Relaxed structures: Pd2Si

One point defect at a time was put into Pd2Si: Si vacancy; Pd-on-Si antisite; Pd vacancy (4-fold site). The perfect cell has 24 atoms. Its lattice was held, and the atoms relaxed.

Pd2Si (Pnma), relaxed in r2SCAN:
{"group": "Pnma", "cell": {"a": 6.347, "b": 3.678, "c": 7.301}, "sites": [["Pd", "4c", 0.0295, 0.75, 0.1576], ["Pd", "4c", 0.1394, 0.75, 0.5708], ["Si", "4c", 0.2479, 0.25, 0.3761]]}

A neutral Si vacancy in Pd2Si (Pnma), 24-atom cell, relaxed in r2SCAN:
23
Lattice="-6.3473 3.6778 0 6.3473 3.6778 0 0 -3.6778 -7.3012" pbc="T T T"
Pd -2.368 -0.962 -6.794
Pd 3.979 -0.877 -6.794
Si 1.525 -0.898 -6.415
Si 1.525 2.736 -6.415
Pd -0.259 -2.758 -6.079
Pd -0.25 0.919 -6.148
Pd -3.181 0.919 -4.834
Pd 3.052 0.919 -4.762
Si -1.502 -0.968 -4.547
Si -1.502 2.807 -4.547
Pd 1.044 -1.016 -4.128
Pd 1.044 2.855 -4.128
Pd -0.806 0.919 -3.216
Pd -0.777 4.597 -3.115
Si 1.614 0.919 -2.785
Pd 3.498 2.734 -2.431
Pd -2.85 2.783 -2.431
Pd 0.045 2.668 -1.126
Pd 0.045 6.526 -1.126
Si -1.798 0.919 -1.013
Si -1.623 4.597 -0.917
Pd 2.085 4.597 -0.616
Pd -4.121 4.597 -0.509

A neutral Si vacancy in Pd2Si (Pnma), 24-atom cell, relaxed in PBEsol:
23
Lattice="-6.3048 3.6484 0 6.3048 3.6484 0 0 -3.6484 -7.2812" pbc="T T T"
Pd -2.334 -0.967 -6.786
Pd 3.971 -0.858 -6.786
Si 1.531 -0.883 -6.368
Si 1.531 2.707 -6.368
Pd -0.242 -2.736 -6.059
Pd -0.25 0.912 -6.115
Pd -3.176 0.912 -4.85
Pd 2.98 0.912 -4.777
Si -1.494 -0.972 -4.547
Si -1.494 2.796 -4.547
Pd 1.04 -1.03 -4.083
Pd 1.04 2.854 -4.083
Pd -0.812 0.912 -3.225
Pd -0.791 4.56 -3.097
Si 1.592 0.912 -2.753
Pd 3.455 2.717 -2.433
Pd -2.85 2.755 -2.433
Pd 0.068 2.637 -1.137
Pd 0.068 6.484 -1.137
Si -1.78 0.912 -1.031
Si -1.607 4.56 -0.911
Pd 2.063 4.56 -0.628
Pd -4.082 4.56 -0.488

A neutral Pd-on-Si antisite in Pd2Si (Pnma), 24-atom cell, relaxed in r2SCAN:
24
Lattice="-6.3473 3.6778 0 6.3473 3.6778 0 0 -3.6778 -7.3012" pbc="T T T"
Pd 1.946 0.919 -7.273
Pd -2.334 -0.969 -6.887
Pd 4.013 -0.87 -6.887
Si 1.543 -1.173 -6.396
Si 1.543 3.012 -6.396
Pd -0.328 -2.758 -6.076
Pd -0.484 0.919 -6.022
Pd -3.309 0.919 -4.999
Pd 3.145 0.919 -4.758
Si -1.515 -0.956 -4.61
Si -1.515 2.795 -4.61
Pd 0.943 -0.864 -4.215
Pd 0.943 2.703 -4.215
Pd -0.917 0.919 -3.168
Pd -0.669 4.597 -3.195
Si 1.573 0.919 -2.797
Pd 3.631 2.544 -2.47
Pd -2.716 2.973 -2.47
Pd 1.934 4.597 -2.524
Si -2.193 0.919 -1.168
Pd 0.114 2.634 -1.104
Pd 0.114 6.56 -1.104
Si -1.451 4.597 -0.952
Pd -4.011 4.597 -0.622

A neutral Pd-on-Si antisite in Pd2Si (Pnma), 24-atom cell, relaxed in PBEsol:
24
Lattice="-6.3048 3.6484 0 6.3048 3.6484 0 0 -3.6484 -7.2812" pbc="T T T"
Pd -2.285 -0.92 -6.838
Pd 4.02 -0.905 -6.838
Si 1.524 -1.09 -6.372
Si 1.524 2.914 -6.372
Pd -0.305 -2.736 -6.087
Pd -0.359 0.912 -6.048
Pd -3.309 0.912 -4.973
Pd 3.065 0.912 -4.756
Si -1.546 -0.934 -4.588
Si -1.546 2.758 -4.588
Pd 0.911 -0.857 -4.196
Pd 0.911 2.681 -4.196
Pd -0.934 0.912 -3.183
Pd -0.749 4.56 -3.216
Si 1.553 0.912 -2.757
Pd 1.808 4.56 -2.564
Pd 3.557 2.568 -2.43
Pd -2.748 2.905 -2.43
Si -1.938 0.912 -1.061
Pd 0.123 2.62 -1.137
Pd 0.123 6.501 -1.137
Si -1.459 4.56 -0.963
Pd -4.007 4.56 -0.573
Pd 2.066 4.56 -0.074

A neutral Pd vacancy (4-fold site) in Pd2Si (Pnma), 24-atom cell, relaxed in r2SCAN:
23
Lattice="-6.3473 3.6778 0 6.3473 3.6778 0 0 -3.6778 -7.3012" pbc="T T T"
Pd -2.337 -0.983 -6.824
Pd 4.01 -0.856 -6.824
Si 1.619 -0.834 -6.405
Si 1.619 2.673 -6.405
Pd -0.205 -2.758 -6.215
Pd -0.188 0.919 -6.171
Pd -3.31 0.919 -4.791
Pd 2.939 0.919 -4.82
Si -1.595 -0.937 -4.56
Si -1.595 2.776 -4.56
Pd 0.877 -0.944 -4.18
Pd 0.877 2.783 -4.18
Pd -0.868 0.919 -3.112
Pd -0.926 4.597 -3.125
Si 1.555 0.919 -2.718
Si 1.591 4.597 -2.657
Pd -3.041 2.691 -2.449
Pd 3.306 2.825 -2.449
Pd 0.382 2.92 -1.181
Pd 0.382 6.275 -1.181
Si -1.672 0.919 -0.939
Si -1.627 4.597 -0.89
Pd -4.074 4.597 -0.471

A neutral Pd vacancy (4-fold site) in Pd2Si (Pnma), 24-atom cell, relaxed in PBEsol:
23
Lattice="-6.3048 3.6484 0 6.3048 3.6484 0 0 -3.6484 -7.2812" pbc="T T T"
Pd -2.324 -0.982 -6.819
Pd 3.981 -0.842 -6.819
Si 1.605 -0.806 -6.384
Si 1.605 2.63 -6.384
Pd -0.209 -2.736 -6.171
Pd -0.221 0.912 -6.134
Pd -3.289 0.912 -4.793
Pd 2.923 0.912 -4.815
Si -1.572 -0.932 -4.568
Si -1.572 2.756 -4.568
Pd 0.89 -0.941 -4.156
Pd 0.89 2.765 -4.156
Pd -0.858 0.912 -3.125
Pd -0.912 4.56 -3.123
Si 1.555 0.912 -2.703
Si 1.595 4.56 -2.619
Pd -3.001 2.68 -2.439
Pd 3.304 2.792 -2.439
Pd 0.341 2.881 -1.168
Pd 0.341 6.24 -1.168
Si -1.635 0.912 -0.954
Si -1.636 4.56 -0.905
Pd -4.067 4.56 -0.458
